Computed properties of Sc3YIn2Al3N9 (P31m)

Sc3YIn2Al3N9 was built from ScInAlN3 (P3m1; itself made from ScN by substitution) by replacing 33.3% of the In by Y in an ordered pattern.

How was it computed?
The geometry is from PBEsol (VASP, 520 eV cutoff) under symmetry constraints. Single-point runs followed with SCAN (VASP). Values from the machine-learned potential PET-OMAD-S follow a separate relaxation.

Computing times, on virtual CPUs of a shared server
Method | k-points | One run
PBEsol (VASP) | 5×5×3 | 3.8 min on 1 CPU
SCAN (VASP) | 5×5×3 | 6.1 min on 2 CPUs
PET-OMAD-S | n/a | under 1 s on 1 CPU
One run is the wall time to compute the 18-atom cell from scratch, at fixed geometry with those k-points, plus any analysis of its bands, orbitals and charges, which differs between methods.

In PBEsol, the valence edge lies off the points of symmetry and was only roughly located, which at times puts the hole mass 10% or more off.

Where are the atoms?
The crystal is trigonal, P31m (No. 157), with a = 5.421 Å, c = 7.694 Å. Its sites are N 3c (0, 0.3307, 0.181), 1a (0, 0, 0.517), 2b (1/3, 2/3, 0.513), 3c (0, 0.6568, 0.803); Al 3c (0, 0.3401, 0.661); Sc 3c (0, 0.6680, 0.346); Y 1a (0, 0, 0.987); In 2b (1/3, 2/3, 0.998). Y has 6 N at 2.33 to 2.34 Å; Sc has 6 N at 2.20 to 2.23 Å; Al has 6 N at 2.04 to 2.15 Å.

What does the calculation predict?
Band gap (eV): PBEsol gives 1.53, SCAN gives 2.02
Formation energy (eV/atom): PBEsol gives −1.231, PET-OMAD-S gives −1.233
Volume per atom (Å³): PBEsol gives 10.88, PET-OMAD-S gives 10.83
Bulk modulus (GPa): PET-OMAD-S gives 200
Harmonic-mean electron mass (m_e): PBEsol gives 0.496
Harmonic-mean hole mass (m_e): PBEsol gives 0.77

In PBEsol the gap is indirect; the valence edge is mainly N p; the conduction edge is mainly Sc d.

What is known of its stability?
At 0 K, PET-OMAD-S finds no imaginary vibration in a supercell of 72 atoms. Its PBEsol energy of mixing from ScInAlN3 and ScYAlN3 in the P3m1 structure is −14 meV/atom.